Crystal record: CaMgC2N4 (C2/m)

The starting structure is that of CaCN2 (R-3m), with half of the Ca replaced by Mg in one ordered arrangement.

How was it computed?
PBEsol: plane-wave DFT (VASP), gave the structure
HSE06@PBE: hybrid DFT (GPAW), at the PBEsol geometry
PET-OMAD-S: machine-learned potential, relaxed for itself

Computing times, on virtual CPUs of a shared server
Method | k-points | One run
PBEsol (VASP) | 8×8×5 | not given
HSE06@PBE (GPAW) | 5×5×3 | 5.8 min on 4 CPUs
PET-OMAD-S | n/a | under 1 s on 1 CPU
One run is the wall time to compute the 8-atom cell from scratch, at fixed geometry with those k-points, plus any analysis of its bands, orbitals and charges, which differs between methods.

The formation energy's elemental references include diamond-cubic C.

Where are the atoms?
The crystal is monoclinic (C2/m). Its primitive cell in extended XYZ format, in Å:
8
Lattice="4.915 -1.7234 0.0509 4.915 1.7234 0.0509 -1.2494 0 5.8914" pbc="T T T"
C 1.525 0 4.298
C 7.055 0 1.695
N 2.731 0 4.554
N 0.316 0 4.051
N 8.264 0 1.942
N 5.85 0 1.439
Mg 4.29 0 2.997
Ca 0 0 0

Ca has 6 N at 2.40 to 2.42 Å; Mg has 6 N at 2.20 to 2.25 Å.

What does the calculation predict?
Property | Method and value
Band gap (eV) | PBEsol gives 3.50, HSE06@PBE gives 4.89
Formation energy (eV/atom) | PBEsol gives −0.806, PET-OMAD-S gives −0.808
Volume per atom (Å³) | PBEsol gives 12.50, PET-OMAD-S gives 12.48
Mean static permittivity | PBEsol gives 8.5
Bulk modulus (GPa) | PBEsol gives 87, PET-OMAD-S gives 85
Harmonic-mean electron mass (m_e) | PBEsol gives 0.661
Harmonic-mean hole mass (m_e) | PBEsol gives 1.06
Mean electronic permittivity | PBEsol gives 3.45
Shear modulus (GPa) | PBEsol gives 22, PET-OMAD-S gives 23
Highest TO phonon at Γ (cm⁻¹) | PBEsol gives 2107, PET-OMAD-S gives 2077

In PBEsol the gap is indirect; the valence edge is mainly N p.

What is known of its stability?
At 0 K, PBEsol finds no imaginary vibration at the zone centre.